Relaxed structures: In2O3

In In2O3, one In atom in 16 was replaced by Ge or Sn. All runs used one cell of 40 atoms, in which the atoms and the lattice relaxed.

Ge substituting for In in In2O3 (R-3c), 1 in 16, relaxed in LDA (VASP):
{"group": "R3", "cell": {"a": 10.909, "c": 14.355}, "sites": [["Ge", "3a", 0, 0, 0.8497], ["In", "3a", 0, 0, 0.1421], ["In", "3a", 0, 0, 0.3577], ["In", "3a", 0, 0, 0.6382], ["In", "9b", 0.001, 0.5, 0.8576], ["In", "9b", 0.0023, 0.4997, 0.3604], ["In", "9b", 0.0054, 0.5024, 0.6407], ["In", "9b", 0.1672, 0.8317, 0.4759], ["O", "9b", 0.0015, 0.6482, 0.7485], ["O", "9b", 0.0016, 0.1388, 0.7561], ["O", "9b", 0.0026, 0.3564, 0.2524], ["O", "9b", 0.018, 0.1861, 0.0841], ["O", "9b", 0.0203, 0.8298, 0.5851], ["O", "9b", 0.1509, 0.1476, 0.2496], ["O", "9b", 0.1615, 0.1473, 0.91], ["O", "9b", 0.1647, 0.4801, 0.0836]]}

Sn substituting for In in In2O3 (R-3c), 1 in 16, relaxed in LDA (VASP):
{"group": "R3", "cell": {"a": 10.969, "c": 14.414}, "sites": [["In", "3a", 0, 0, 0.142], ["In", "3a", 0, 0, 0.357], ["In", "3a", 0, 0, 0.6372], ["In", "9b", 0.0004, 0.4993, 0.6425], ["In", "9b", 0.0005, 0.4999, 0.3587], ["In", "9b", 0.0016, 0.5004, 0.858], ["In", "9b", 0.0026, 0.5017, 0.1419], ["O", "9b", 0.0009, 0.648, 0.7495], ["O", "9b", 0.0011, 0.3547, 0.251], ["O", "9b", 0.0184, 0.1859, 0.0835], ["O", "9b", 0.0193, 0.8309, 0.5844], ["O", "9b", 0.1445, 0.0009, 0.7523], ["O", "9b", 0.1488, 0.1472, 0.2498], ["O", "9b", 0.1675, 0.481, 0.084], ["O", "9b", 0.1729, 0.6833, 0.5812], ["Sn", "3a", 0, 0, 0.8531]]}
